Relaxed structures: TiSTe

In TiSTe, every Ti atom was replaced by Sn, Hf or Re. Each began in the structure of TiSTe, and the atoms and the lattice relaxed within its symmetry.

TiSTe (P-6m2), spin-polarized, relaxed in rVV10:
{"group": "P-6m2", "cell": {"a": 3.521, "c": 13.107}, "sites": [["S", "2g", 0, 0, 0.1127], ["Te", "2i", "2/3", "1/3", 0.3543], ["Ti", "1b", 0, 0, 0.5], ["Ti", "1e", "2/3", "1/3", 0]]}

SnSTe (P-6m2), unstable to distortion according to a learned potential, relaxed in rVV10:
{"group": "P-6m2", "cell": {"a": 4.011, "c": 11.905}, "sites": [["S", "2g", 0, 0, 0.1409], ["Sn", "1b", 0, 0, 0.5], ["Sn", "1e", "2/3", "1/3", 0], ["Te", "2i", "2/3", "1/3", 0.3329]]}

SnSTe (P-6m2), unstable to distortion according to a learned potential, relaxed in r2SCAN+rVV10:
{"group": "P-6m2", "cell": {"a": 3.848, "c": 12.156}, "sites": [["S", "2g", 0, 0, 0.1331], ["Sn", "1b", 0, 0, 0.5], ["Sn", "1e", "2/3", "1/3", 0], ["Te", "2i", "2/3", "1/3", 0.3382]]}

HfSTe (P-6m2), relaxed in rVV10:
{"group": "P-6m2", "cell": {"a": 3.703, "c": 13.326}, "sites": [["Hf", "1b", 0, 0, 0.5], ["Hf", "1e", "2/3", "1/3", 0], ["S", "2g", 0, 0, 0.1158], ["Te", "2i", "2/3", "1/3", 0.3534]]}

ReSTe (P-6m2), unstable to distortion according to a learned potential, relaxed in rVV10:
{"group": "P-6m2", "cell": {"a": 3.413, "c": 13.116}, "sites": [["Re", "1b", 0, 0, 0.5], ["Re", "1e", "2/3", "1/3", 0], ["S", "2g", 0, 0, 0.1097], ["Te", "2i", "2/3", "1/3", 0.3544]]}

ReSTe (P-6m2), unstable to distortion according to a learned potential, relaxed in r2SCAN+rVV10:
{"group": "P-6m2", "cell": {"a": 3.359, "c": 13.058}, "sites": [["Re", "1b", 0, 0, 0.5], ["Re", "1e", "2/3", "1/3", 0], ["S", "2g", 0, 0, 0.1085], ["Te", "2i", "2/3", "1/3", 0.3568]]}

SnSTe (P-6m2), held on the lattice of TiSTe, relaxed in rVV10 (doubtful):
{"group": "P-6m2", "cell": {"a": 3.521, "c": 13.09}, "sites": [["S", "2g", 0, 0, 0.1281], ["Sn", "1b", 0, 0, 0.5], ["Sn", "1e", "2/3", "1/3", 0], ["Te", "2i", "2/3", "1/3", 0.3224]]}

SnSTe (P-6m2), held on the lattice of TiSTe, relaxed in r2SCAN+rVV10:
{"group": "P-6m2", "cell": {"a": 3.501, "c": 13.064}, "sites": [["S", "2g", 0, 0, 0.1242], ["Sn", "1b", 0, 0, 0.5], ["Sn", "1e", "2/3", "1/3", 0], ["Te", "2i", "2/3", "1/3", 0.3304]]}
